Computed properties of V3Mo2Sn (Cmmm)

V3Mo2Sn was derived from Ta5Sn (Cmmm) by replacing Ta by Mo, then replacing 60% of the Mo by V in an ordered pattern.

How was it computed?
Structure relaxed by r2SCAN in the program VASP. Relaxed separately: PBEsol (VASP) and the machine-learned potential MACE-MPA-0.

Computing times, on virtual CPUs of a shared Intel Xeon server
Method | k-points | One run
r2SCAN (VASP) | 9×9×12 | not given
r2SCAN (GPAW) | 9×9×12 | 10 min on 8 CPUs
PBEsol (VASP) | 9×9×12 | not given
mBEEF (VASP) | 9×9×12 | not given
SCAN (VASP) | 9×9×12 | not given
MACE-MPA-0 | n/a | under 1 s on 1 CPU
One run is the wall time to compute the 6-atom cell from scratch, at fixed geometry with those k-points, plus any analysis of its bands, orbitals and charges, which differs between methods.

The density of states is a broadened average over interpolated bands, and can be 20% or more from the value at the Fermi level itself.

Where are the atoms?
The crystal is orthorhombic, Cmmm (No. 65), with a = 4.367 Å, b = 12.954 Å, c = 3.216 Å. Its sites are Sn 2c (0, 1/2, 1/2); V 2a (0, 0, 0), 4i (0, 0.3237, 0); Mo 4j (0, 0.1633, 1/2).

What does the calculation predict?
Formation energy (eV/atom): r2SCAN gives −0.076, PBEsol gives −0.080, MACE-MPA-0 gives −0.057
Volume per atom (Å³): r2SCAN gives 15.16, PBEsol gives 14.82, MACE-MPA-0 gives 15.25
Bulk modulus (GPa): MACE-MPA-0 gives 182
Density of states within 0.4 eV of E_F (states/eV per atom): r2SCAN gives 0.83, PBEsol gives 0.91

It has no band gap in r2SCAN, and the states at the Fermi level are mainly V d.

What is known of its stability?
At 0 K, MACE-MPA-0 finds no imaginary vibration in a supercell of 12 atoms. Its r2SCAN energy of mixing from Mo5Sn and V5Sn in the Cmmm structure is −109 meV/atom.